Computed properties of BeZnSn2Sb3P (P1)

BeZnSn2Sb3P was derived from BeZnSi2P4 (I-4) by replacing 75% of the P by Sb in an ordered pattern, then replacing Si by Sn.

Method
The geometry is from r2SCAN (our DFT code, 500 eV cutoff). Single-point runs followed with G0W0@r2SCAN (VASP). Values from PBEsol (our DFT code) follow a separate relaxation.

Computing times, on virtual CPUs of a shared AMD EPYC server
Method | k-points | One run
r2SCAN (our DFT code) | 8×8×10 | 2.9 min on 4 CPUs
r2SCAN (VASP) | 8×8×10 | not given
PBEsol (our DFT code) | 8×8×10 | 3.6 min on 2 CPUs
HISS (our DFT code) | 4×4×5 | 2.2 min on 2 CPUs
HSE06 (our DFT code) | 8×8×10 | 2.4 min on 16 CPUs
G0W0@r2SCAN (VASP) | 2×2×3 | not given
evGW0@r2SCAN (VASP) | 2×2×3 | not given
One run is the wall time to compute the 8-atom cell from scratch, at fixed geometry with those k-points, plus any analysis of its bands, orbitals and charges, which differs between methods.

The G0W0@r2SCAN gap is rough, as its basis and k-mesh aren't fully converged. Spin-orbit coupling is left out of the properties listed below, though the crystal holds Sb. The formation energy's elemental references include orthorhombic P.

Structure
Triclinic, P1 (No. 1), with a = 6.020 Å, b = 6.028 Å, c = 7.367 Å, α = 113.7°, β = 113.9°, γ = 90.3°
Be (0.015, 0.011, 0.980)
Sn (0.481, 0.477, 0.993), (0.769, 0.233, 0.509)
Sb (0.642, 0.663, 0.758), (0.916, 0.358, 0.241), (0.325, 0.881, 0.238)
P (0.118, 0.099, 0.760)
Zn (0.235, 0.778, 0.520)

Properties
Band gap (eV): r2SCAN gives 0.32, G0W0@r2SCAN gives 0.60, PBEsol gives 0.04
Formation energy (eV/atom): r2SCAN gives −0.098, PBEsol gives −0.025
Volume per atom (Å³): r2SCAN gives 27.41, PBEsol gives 26.88
Harmonic-mean electron mass (m_e): r2SCAN gives 0.181

In r2SCAN the gap is indirect. The self-consistent evGW0@r2SCAN in the program VASP gives a band gap of 0.63 eV.

Stability
At 0 K, the machine-learned potential PET-OMat-S finds no imaginary vibration in a supercell of 64 atoms.